Relaxed structures: Hf2TiSe6

In a sheet of Hf2TiSe6, one Ti atom in 4 was replaced by V or Sb. All runs used one cell of 36 atoms, in which the atoms and the in-plane lattice relaxed.

A sheet of Hf2TiSe6, relaxed in r2SCAN:
36
Lattice="12.854 0 0 -6.427 11.1319 0 0 0 16.1461" pbc="T T F"
Se 2.079 0 6.535
Se 8.506 0 6.535
Se -1.039 1.8 6.535
Se 5.388 1.8 6.535
Se 2.174 3.766 6.535
Se 8.601 3.766 6.535
Se -1.135 5.566 6.535
Se 5.292 5.566 6.535
Se -4.253 7.366 6.535
Se 2.174 7.366 6.535
Se -1.039 9.332 6.535
Se 5.388 9.332 6.535
Ti 0 0 8.073
Ti 6.427 0 8.073
Hf 3.213 1.855 8.073
Hf 9.64 1.855 8.073
Hf 0 3.711 8.073
Hf 6.427 3.711 8.073
Ti -3.214 5.566 8.073
Ti 3.214 5.566 8.073
Hf 0 7.421 8.073
Hf 6.427 7.421 8.073
Hf -3.213 9.277 8.073
Hf 3.214 9.277 8.073
Se 4.348 0 9.611
Se 10.775 0 9.611
Se 1.039 1.8 9.611
Se 7.466 1.8 9.611
Se -2.174 3.766 9.611
Se 4.253 3.766 9.611
Se 1.135 5.566 9.611
Se 7.562 5.566 9.611
Se -2.174 7.366 9.611
Se 4.253 7.366 9.611
Se -5.388 9.332 9.611
Se 1.039 9.332 9.611

A sheet of Hf2TiSe6, relaxed in r2SCAN+D3(BJ):
36
Lattice="12.7983 0 0 -6.3991 11.0836 0 0 0 16.1461" pbc="T T F"
Se 2.07 0 6.53
Se 8.469 0 6.53
Se -1.035 1.792 6.53
Se 5.364 1.792 6.53
Se 2.165 3.749 6.53
Se 8.564 3.749 6.53
Se -1.13 5.542 6.53
Se 5.269 5.542 6.53
Se -4.234 7.334 6.53
Se 2.165 7.334 6.53
Se -1.035 9.291 6.53
Se 5.364 9.291 6.53
Ti 0 0 8.073
Ti 6.399 0 8.073
Hf 3.2 1.847 8.073
Hf 9.599 1.847 8.073
Hf 0 3.695 8.073
Hf 6.399 3.695 8.073
Ti -3.2 5.542 8.073
Ti 3.2 5.542 8.073
Hf 0 7.389 8.073
Hf 6.399 7.389 8.073
Hf -3.2 9.236 8.073
Hf 3.2 9.236 8.073
Se 4.329 0 9.616
Se 10.728 0 9.616
Se 1.035 1.792 9.616
Se 7.434 1.792 9.616
Se -2.165 3.749 9.616
Se 4.234 3.749 9.616
Se 1.13 5.542 9.616
Se 7.529 5.542 9.616
Se -2.165 7.334 9.616
Se 4.234 7.334 9.616
Se -5.364 9.291 9.616
Se 1.035 9.291 9.616

A sheet of Hf2TiSe6, relaxed in HSE12s:
36
Lattice="12.8419 0 0 -6.421 11.1214 0 0 0 16.1461" pbc="T T F"
Se 2.064 0 6.539
Se 8.485 0 6.539
Se -1.032 1.788 6.539
Se 5.389 1.788 6.539
Se 2.178 3.773 6.539
Se 8.599 3.773 6.539
Se -1.146 5.561 6.539
Se 5.275 5.561 6.539
Se -4.243 7.348 6.539
Se 2.178 7.348 6.539
Se -1.032 9.334 6.539
Se 5.389 9.334 6.539
Ti 0 0 8.073
Ti 6.421 0 8.073
Hf 3.21 1.854 8.073
Hf 9.631 1.854 8.073
Hf 0 3.707 8.073
Hf 6.421 3.707 8.073
Ti -3.21 5.561 8.073
Ti 3.21 5.561 8.073
Hf 0 7.414 8.073
Hf 6.421 7.414 8.073
Hf -3.21 9.268 8.073
Hf 3.21 9.268 8.073
Se 4.357 0 9.607
Se 10.778 0 9.607
Se 1.032 1.788 9.607
Se 7.453 1.788 9.607
Se -2.178 3.773 9.607
Se 4.243 3.773 9.607
Se 1.146 5.561 9.607
Se 7.567 5.561 9.607
Se -2.178 7.348 9.607
Se 4.243 7.348 9.607
Se -5.389 9.334 9.607
Se 1.032 9.334 9.607

V substituting for Ti in a sheet of Hf2TiSe6, 1 in 4, spin-polarized, relaxed in r2SCAN:
36
Lattice="12.8083 0 0 -6.4042 11.0923 0 0 0 16.1461" pbc="T T F"
Se 2.055 0 6.53
Se 8.479 0 6.526
Se -1.027 1.779 6.53
Se 5.366 1.793 6.533
Se 2.165 3.75 6.526
Se 8.573 3.75 6.533
Se -1.13 5.543 6.533
Se 5.274 5.549 6.533
Se -4.239 7.343 6.526
Se 2.169 7.342 6.533
Se -1.038 9.3 6.533
Se 5.377 9.313 6.53
V 0 0 8.073
Ti 6.404 0 8.073
Hf 3.182 1.837 8.073
Hf 9.627 1.837 8.073
Hf 0 3.674 8.073
Hf 6.404 3.697 8.073
Ti -3.202 5.546 8.073
Ti 3.202 5.546 8.073
Hf 0 7.395 8.073
Hf 6.404 7.419 8.073
Hf -3.223 9.255 8.073
Hf 3.223 9.255 8.073
Se 4.33 0 9.621
Se 10.754 0 9.616
Se 1.027 1.779 9.616
Se 7.443 1.793 9.614
Se -2.165 3.75 9.621
Se 4.235 3.75 9.614
Se 1.13 5.543 9.614
Se 7.535 5.549 9.614
Se -2.169 7.342 9.614
Se 4.239 7.343 9.621
Se -5.377 9.313 9.616
Se 1.038 9.3 9.614

V substituting for Ti in a sheet of Hf2TiSe6, 1 in 4, spin-polarized, relaxed in PBEsol:
36
Lattice="12.5408 0 0 -6.2704 10.8607 0 0 0 16.1461" pbc="T T F"
Se 1.996 0 6.503
Se 8.301 0 6.501
Se -0.998 1.729 6.503
Se 5.253 1.752 6.509
Se 2.12 3.672 6.501
Se 8.397 3.673 6.509
Se -1.109 5.425 6.509
Se 5.161 5.436 6.509
Se -4.15 7.188 6.501
Se 2.127 7.188 6.509
Se -1.018 9.109 6.509
Se 5.272 9.132 6.503
V 0 0 8.073
Ti 6.27 0 8.073
Hf 3.11 1.796 8.073
Hf 9.431 1.796 8.073
Hf 0 3.591 8.073
Hf 6.27 3.62 8.073
Ti -3.135 5.43 8.073
Ti 3.135 5.43 8.073
Hf 0 7.24 8.073
Hf 6.27 7.27 8.073
Hf -3.16 9.065 8.073
Hf 3.16 9.065 8.073
Se 4.24 0 9.645
Se 10.545 0 9.643
Se 0.998 1.729 9.643
Se 7.288 1.752 9.637
Se -2.12 3.672 9.645
Se 4.143 3.673 9.637
Se 1.109 5.425 9.637
Se 7.38 5.436 9.637
Se -2.127 7.188 9.637
Se 4.15 7.188 9.645
Se -5.272 9.132 9.643
Se 1.018 9.109 9.637

V substituting for Ti in a sheet of Hf2TiSe6, 1 in 4, spin-polarized, relaxed in r2SCAN+D3(BJ):
36
Lattice="12.7486 0 0 -6.3743 11.0406 0 0 0 16.1461" pbc="T T F"
Se 2.046 0 6.523
Se 8.439 0 6.52
Se -1.023 1.772 6.523
Se 5.341 1.784 6.527
Se 2.155 3.732 6.52
Se 8.533 3.733 6.527
Se -1.125 5.517 6.527
Se 5.249 5.523 6.527
Se -4.219 7.308 6.52
Se 2.159 7.308 6.527
Se -1.034 9.256 6.527
Se 5.351 9.269 6.523
V 0 0 8.073
Ti 6.374 0 8.073
Hf 3.165 1.827 8.073
Hf 9.583 1.827 8.073
Hf 0 3.655 8.073
Hf 6.374 3.68 8.073
Ti -3.187 5.52 8.073
Ti 3.187 5.52 8.073
Hf 0 7.36 8.073
Hf 6.374 7.386 8.073
Hf -3.209 9.213 8.073
Hf 3.209 9.213 8.073
Se 4.31 0 9.626
Se 10.703 0 9.623
Se 1.023 1.772 9.623
Se 7.408 1.784 9.619
Se -2.155 3.732 9.626
Se 4.215 3.733 9.619
Se 1.125 5.517 9.619
Se 7.499 5.523 9.619
Se -2.159 7.308 9.619
Se 4.219 7.308 9.626
Se -5.351 9.269 9.623
Se 1.034 9.256 9.619

V substituting for Ti in a sheet of Hf2TiSe6, 1 in 4, spin-polarized, relaxed in HSE12s:
36
Lattice="12.7991 0 0 -6.3996 11.0844 0 0 0 16.1461" pbc="T T F"
Se 2.093 0 6.516
Se 8.454 0 6.529
Se -1.046 1.812 6.516
Se 5.378 1.781 6.535
Se 2.173 3.763 6.529
Se 8.568 3.767 6.535
Se -1.146 5.548 6.535
Se 5.253 5.536 6.535
Se -4.227 7.321 6.529
Se 2.168 7.318 6.535
Se -1.022 9.303 6.535
Se 5.353 9.272 6.516
V 0 0 8.073
Ti 6.4 0 8.073
Hf 3.173 1.832 8.073
Hf 9.626 1.832 8.073
Hf 0 3.664 8.073
Hf 6.4 3.695 8.073
Ti -3.2 5.542 8.073
Ti 3.2 5.542 8.073
Hf 0 7.39 8.073
Hf 6.4 7.42 8.073
Hf -3.226 9.252 8.073
Hf 3.226 9.252 8.073
Se 4.345 0 9.618
Se 10.706 0 9.63
Se 1.046 1.812 9.63
Se 7.421 1.781 9.612
Se -2.173 3.763 9.618
Se 4.231 3.767 9.612
Se 1.146 5.548 9.612
Se 7.546 5.536 9.612
Se -2.168 7.318 9.612
Se 4.227 7.321 9.618
Se -5.353 9.272 9.63
Se 1.022 9.303 9.612

Sb substituting for Ti in a sheet of Hf2TiSe6, 1 in 4, relaxed in r2SCAN:
36
Lattice="12.9571 0 0 -6.4785 11.2212 0 0 0 16.1461" pbc="T T F"
Se 2.254 0 6.497
Se 8.564 0 6.544
Se 5.457 1.82 6.535
Se -1.127 1.952 6.497
Se 2.196 3.804 6.544
Se 8.653 3.817 6.535
Se -1.153 5.636 6.535
Se 5.326 5.585 6.535
Se -4.282 7.417 6.544
Se 2.174 7.405 6.535
Se 5.351 9.269 6.497
Se -1.021 9.402 6.535
Sb 0 0 8.073
Ti 6.479 0 8.073
Hf 3.283 1.895 8.073
Hf 9.674 1.895 8.073
Hf 6.479 3.74 8.073
Hf 0 3.79 8.073
Ti -3.239 5.611 8.073
Ti 3.239 5.611 8.073
Hf 6.479 7.431 8.073
Hf 0 7.481 8.073
Hf -3.196 9.326 8.073
Hf 3.196 9.326 8.073
Se 4.393 0 9.602
Se 10.703 0 9.649
Se 7.5 1.82 9.611
Se 1.127 1.952 9.649
Se -2.196 3.804 9.602
Se 4.304 3.817 9.611
Se 1.153 5.636 9.611
Se 7.632 5.585 9.611
Se -2.174 7.405 9.611
Se 4.282 7.417 9.602
Se -5.351 9.269 9.649
Se 1.021 9.402 9.611

Sb substituting for Ti in a sheet of Hf2TiSe6, 1 in 4, relaxed in PBEsol:
36
Lattice="12.7242 0 0 -6.3621 11.0194 0 0 0 16.1461" pbc="T T F"
Se 2.258 0 6.471
Se 8.407 0 6.523
Se 5.372 1.783 6.515
Se -1.129 1.956 6.471
Se 2.158 3.738 6.523
Se 8.494 3.761 6.515
Se -1.142 5.544 6.515
Se 5.22 5.475 6.515
Se -4.204 7.281 6.523
Se 2.132 7.258 6.515
Se 5.233 9.064 6.471
Se -0.99 9.237 6.515
Sb 0 0 8.073
Ti 6.362 0 8.073
Hf 3.223 1.861 8.073
Hf 9.501 1.861 8.073
Hf 0 3.721 8.073
Hf 6.362 3.673 8.073
Ti -3.181 5.51 8.073
Ti 3.181 5.51 8.073
Hf 0 7.346 8.073
Hf 6.362 7.298 8.073
Hf -3.139 9.159 8.073
Hf 3.139 9.159 8.073
Se 4.317 0 9.624
Se 7.352 1.783 9.631
Se -2.158 3.738 9.624
Se 4.23 3.761 9.631
Se 1.142 5.544 9.631
Se 7.504 5.475 9.631
Se -2.132 7.258 9.631
Se 4.204 7.281 9.624
Se 0.99 9.237 9.631
Se 10.466 0 9.675
Se 1.129 1.956 9.675
Se -5.233 9.064 9.675

Sb substituting for Ti in a sheet of Hf2TiSe6, 1 in 4, relaxed in r2SCAN+D3(BJ):
36
Lattice="12.8995 0 0 -6.4498 11.1713 0 0 0 16.1461" pbc="T T F"
Se 2.245 0 6.492
Se 8.527 0 6.54
Se 5.434 1.811 6.531
Se -1.122 1.944 6.492
Se 2.186 3.787 6.54
Se 8.614 3.8 6.531
Se -1.148 5.612 6.531
Se 5.301 5.56 6.531
Se -4.263 7.384 6.54
Se 2.164 7.371 6.531
Se 5.327 9.227 6.492
Se -1.016 9.36 6.531
Sb 0 0 8.073
Ti 6.45 0 8.073
Hf 3.268 1.887 8.073
Hf 9.631 1.887 8.073
Hf 6.45 3.724 8.073
Hf 0 3.774 8.073
Ti -3.225 5.586 8.073
Ti 3.225 5.586 8.073
Hf 0 7.448 8.073
Hf 6.45 7.398 8.073
Hf -3.182 9.284 8.073
Hf 3.182 9.284 8.073
Se 4.373 0 9.606
Se 7.466 1.811 9.615
Se -2.186 3.787 9.606
Se 4.285 3.8 9.615
Se 1.148 5.612 9.615
Se 7.598 5.56 9.615
Se -2.164 7.371 9.615
Se 4.263 7.384 9.606
Se 1.016 9.36 9.615
Se 10.655 0 9.654
Se 1.122 1.944 9.654
Se -5.327 9.227 9.654
